Magnetic moments of GdLa2Cd2As6 (C2/m)

The starting structure is that of La3Cd2As6 (C2/m), with the La on one of its sites replaced by Gd.

Method
VASP relaxed the atoms and the lattice in PBE+U, with PBE PAW potentials (As, Cd, La, Gd), a 520 eV cutoff, Gaussian smearing of 0.1 eV, U = 6 eV on Gd f and 6×6×2 k-points along the computed cell's own vectors. The spins are collinear and spin–orbit coupling is left out, so no moment has an orbital part. An atom's moment is the part within a sphere round it, so the atoms' moments needn't add up to the cell's. In a test, a search of spin orders like the one below ended with antiparallel spins for three in four known antiferromagnets, and with parallel ones for seven in eight ferromagnets.

Computing times, on virtual CPUs of a shared Intel Xeon server
Method | k-points | Work | Runs | Total CPU time
PBE+U (VASP) | 6×6×2 | 1 cell of 22 atoms, relaxed | 5 | 25 h
A total includes any relaxation, mostly from another method's geometry, and further runs for band edges, spin states, other properties or references, whose cells and meshes can differ.

The PBE+U formation energy is against the pure elements, each relaxed by the same method, and has no fitted corrections. In a test on known compounds, such values lay typically 0.05 eV per atom from measured enthalpies, and over 0.18 in one case of ten. It doesn't show whether the crystal is stable against other compounds.

Structure
The crystal is monoclinic (C2/m). Its 22-atom cell in JSON:
{"lattice_angstrom": [[0.0, -4.0947, 0.0], [-10.9024, 2.0474, -0.0176], [2.3227, 0.0, -12.0637]], "species": ["As", "As", "As", "As", "As", "As", "As", "As", "As", "As", "As", "As", "Cd", "Cd", "Cd", "Cd", "La", "La", "La", "La", "Gd", "Gd"], "fractional": [[0.664, 0.328, 0.884], [0.336, 0.672, 0.116], [0.6577, 0.3154, 0.2198], [0.3423, 0.6846, 0.7802], [0.6637, 0.3274, 0.5584], [0.3363, 0.6726, 0.4416], [0.5, 0.0, 0.0], [0.0017, 0.0035, 0.8317], [0.9983, 0.9965, 0.1683], [0.5024, 0.0048, 0.6668], [0.4976, 0.9952, 0.3332], [0.0, 0.0, 0.5], [0.7506, 0.5011, 0.1061], [0.2494, 0.4989, 0.8939], [0.7506, 0.5013, 0.3946], [0.2494, 0.4987, 0.6054], [0.891, 0.7821, 0.9629], [0.109, 0.2179, 0.0371], [0.8914, 0.7827, 0.6308], [0.1086, 0.2173, 0.3692], [0.8928, 0.7856, 0.2978], [0.1072, 0.2144, 0.7022]]}

Spin moments in μB, in the same order of atoms:
PBE+U: 0.01 −0.01 0.00 0.00 0.01 −0.01 0.00 0.01 −0.01 0.02 −0.02 0.00 0.00 0.00 0.00 0.00 0.00 0.00 0.00 0.00 6.90 −6.90

Results
Net spin moment of the 22-atom cell: PBE+U gives 0.00 μB
Formation energy: PBE+U gives −0.863 eV/atom
Volume: PBE+U gives 24.49 Å³ per atom

In PBE+U the state given has antiparallel spins that cancel, and no gap or one of under 0.1 eV. Its spins started with sizes of 7 μB on Gd. The crystal was first relaxed from a start with parallel spins, and one other pattern of signs was then tried at that geometry. That lay 3 meV per atom of Gd below the first state, so it was relaxed in its turn and is the one given. The first had parallel spins, with a net moment of 14.03 μB for this cell. So small a difference leaves the true order open. The relaxation kept the symmetry of the atoms and their starting spins. Any distortions of under 0.02 Å were then averaged out.